Relaxed structures: BaCo2Si2

In BaCo2Si2, one Si atom in 10 was replaced by Ni or Ga. All runs used one cell of 25 atoms, in which the atoms and the lattice relaxed.

BaCo2Si2 (I4/mmm), relaxed in SOGGA (VASP):
{"group": "I4/mmm", "cell": {"a": 3.871, "c": 11.787}, "sites": [["Ba", "2a", 0, 0, 0], ["Co", "4d", 0, 0.5, 0.25], ["Si", "4e", 0, 0, 0.3429]]}

BaCo2Si2 (I4/mmm), relaxed in r2SCAN+rVV10 (our DFT code):
{"group": "I4/mmm", "cell": {"a": 3.889, "c": 12.179}, "sites": [["Ba", "2a", 0, 0, 0], ["Co", "4d", 0, 0.5, 0.25], ["Si", "4e", 0, 0, 0.3386]]}

BaCo2Si2 (I4/mmm), relaxed in HSE06 (our DFT code):
{"group": "I4/mmm", "cell": {"a": 3.907, "c": 12.034}, "sites": [["Ba", "2a", 0, 0, 0], ["Co", "4d", 0, 0.5, 0.25], ["Si", "4e", 0, 0, 0.3351]]}

Ni substituting for Si in BaCo2Si2 (I4/mmm), 1 in 10, relaxed in r2SCAN (our DFT code):
{"group": "I4", "cell": {"a": 8.808, "c": 11.951}, "sites": [["Ba", "2a", 0, 0, 0.2011], ["Ba", "8c", 0.0999, 0.3011, 0.6973], ["Co", "4b", 0, 0.5, 0.4492], ["Co", "8c", 0.0973, 0.8012, 0.9462], ["Co", "8c", 0.0996, 0.8005, 0.4529], ["Ni", "2a", 0, 0, 0.5617], ["Si", "2a", 0, 0, 0.8535], ["Si", "8c", 0.0991, 0.2967, 0.3656], ["Si", "8c", 0.1011, 0.2981, 0.0343]]}

Ni substituting for Si in BaCo2Si2 (I4/mmm), 1 in 10, relaxed in PBEsol (our DFT code) (doubtful: this method may have relaxed the cell to another structure than the given one):
{"group": "I4", "cell": {"a": 8.741, "c": 11.449}, "sites": [["Ba", "2a", 0, 0, 0.1986], ["Ba", "8c", 0.1026, 0.3101, 0.6969], ["Co", "4b", 0, 0.5, 0.4485], ["Co", "8c", 0.0926, 0.8119, 0.4591], ["Co", "8c", 0.0931, 0.804, 0.9408], ["Ni", "2a", 0, 0, 0.6066], ["Si", "2a", 0, 0, 0.8272], ["Si", "8c", 0.1008, 0.2945, 0.3619], ["Si", "8c", 0.1056, 0.297, 0.0339]]}

Ni substituting for Si in BaCo2Si2 (I4/mmm), 1 in 10, relaxed in SOGGA (VASP) (doubtful: this method may have relaxed the cell to another structure than the given one):
{"group": "I4", "cell": {"a": 8.722, "c": 11.329}, "sites": [["Ba", "2a", 0, 0, 0.1985], ["Ba", "8c", 0.1025, 0.3102, 0.697], ["Co", "4b", 0, 0.5, 0.4484], ["Co", "8c", 0.0923, 0.8122, 0.4588], ["Co", "8c", 0.0931, 0.804, 0.9413], ["Ni", "2a", 0, 0, 0.6066], ["Si", "2a", 0, 0, 0.8269], ["Si", "8c", 0.1011, 0.2947, 0.3603], ["Si", "8c", 0.1058, 0.2973, 0.0354]]}

Ni substituting for Si in BaCo2Si2 (I4/mmm), 1 in 10, relaxed in r2SCAN+rVV10 (our DFT code) (doubtful: this method may have relaxed the cell to another structure than the given one):
{"group": "I4", "cell": {"a": 8.772, "c": 11.675}, "sites": [["Ba", "2a", 0, 0, 0.199], ["Ba", "8c", 0.1024, 0.3093, 0.6971], ["Co", "4b", 0, 0.5, 0.4487], ["Co", "8c", 0.0939, 0.8036, 0.9407], ["Co", "8c", 0.0941, 0.8095, 0.4588], ["Ni", "2a", 0, 0, 0.5993], ["Si", "2a", 0, 0, 0.8319], ["Si", "8c", 0.1, 0.2943, 0.3651], ["Si", "8c", 0.1043, 0.2966, 0.0315]]}

Ni substituting for Si in BaCo2Si2 (I4/mmm), 1 in 10, relaxed in HSE06 (our DFT code) (doubtful: this method may have relaxed the cell to another structure than the given one):
{"group": "I4", "cell": {"a": 8.863, "c": 11.447}, "sites": [["Ba", "2a", 0, 0, 0.2014], ["Ba", "8c", 0.1006, 0.3062, 0.6955], ["Co", "4b", 0, 0.5, 0.4484], ["Co", "8c", 0.0951, 0.8032, 0.9412], ["Co", "8c", 0.0977, 0.8032, 0.4545], ["Ni", "2a", 0, 0, 0.6171], ["Si", "2a", 0, 0, 0.8346], ["Si", "8c", 0.0994, 0.2949, 0.3694], ["Si", "8c", 0.1028, 0.2965, 0.027]]}

Ga substituting for Si in BaCo2Si2 (I4/mmm), 1 in 10, relaxed in r2SCAN (our DFT code):
{"group": "I4", "cell": {"a": 8.785, "c": 12.168}, "sites": [["Ba", "2a", 0, 0, 0.2], ["Ba", "8c", 0.1013, 0.3035, 0.701], ["Co", "4b", 0, 0.5, 0.4499], ["Co", "8c", 0.0991, 0.8011, 0.9489], ["Co", "8c", 0.1019, 0.7958, 0.4483], ["Ga", "2a", 0, 0, 0.5468], ["Si", "2a", 0, 0, 0.8594], ["Si", "8c", 0.0997, 0.2992, 0.0365], ["Si", "8c", 0.1003, 0.2996, 0.3639]]}

Ga substituting for Si in BaCo2Si2 (I4/mmm), 1 in 10, relaxed in PBEsol (our DFT code):
{"group": "I4", "cell": {"a": 8.73, "c": 11.818}, "sites": [["Ba", "2a", 0, 0, 0.1999], ["Ba", "8c", 0.1016, 0.3046, 0.7009], ["Co", "4b", 0, 0.5, 0.4499], ["Co", "8c", 0.0987, 0.8013, 0.9485], ["Co", "8c", 0.1012, 0.7971, 0.4486], ["Ga", "2a", 0, 0, 0.554], ["Si", "2a", 0, 0, 0.854], ["Si", "8c", 0.1003, 0.2992, 0.0403], ["Si", "8c", 0.1005, 0.2995, 0.3597]]}

Ga substituting for Si in BaCo2Si2 (I4/mmm), 1 in 10, relaxed in SOGGA (VASP):
{"group": "I4", "cell": {"a": 8.715, "c": 11.669}, "sites": [["Ba", "2a", 0, 0, 0.1999], ["Ba", "8c", 0.1017, 0.305, 0.7009], ["Co", "4b", 0, 0.5, 0.45], ["Co", "8c", 0.0986, 0.8014, 0.9484], ["Co", "8c", 0.1009, 0.7974, 0.4488], ["Ga", "2a", 0, 0, 0.5561], ["Si", "2a", 0, 0, 0.852], ["Si", "8c", 0.1005, 0.2991, 0.0415], ["Si", "8c", 0.1006, 0.2995, 0.3584]]}

Ga substituting for Si in BaCo2Si2 (I4/mmm), 1 in 10, relaxed in r2SCAN+rVV10 (our DFT code):
{"group": "I4", "cell": {"a": 8.762, "c": 12.053}, "sites": [["Ba", "2a", 0, 0, 0.2], ["Ba", "8c", 0.1013, 0.3037, 0.7009], ["Co", "4b", 0, 0.5, 0.4499], ["Co", "8c", 0.099, 0.8012, 0.9487], ["Co", "8c", 0.1017, 0.7962, 0.4485], ["Ga", "2a", 0, 0, 0.5486], ["Si", "2a", 0, 0, 0.858], ["Si", "8c", 0.0999, 0.2992, 0.0375], ["Si", "8c", 0.1003, 0.2995, 0.3629]]}

Ga substituting for Si in BaCo2Si2 (I4/mmm), 1 in 10, relaxed in HSE06 (our DFT code):
{"group": "I4", "cell": {"a": 8.816, "c": 11.896}, "sites": [["Ba", "2a", 0, 0, 0.2], ["Ba", "8c", 0.1016, 0.3038, 0.7011], ["Co", "4b", 0, 0.5, 0.4498], ["Co", "8c", 0.0991, 0.8013, 0.9488], ["Co", "8c", 0.1023, 0.795, 0.4478], ["Ga", "2a", 0, 0, 0.5452], ["Si", "2a", 0, 0, 0.8618], ["Si", "8c", 0.0997, 0.2992, 0.0338], ["Si", "8c", 0.1003, 0.2996, 0.3668]]}
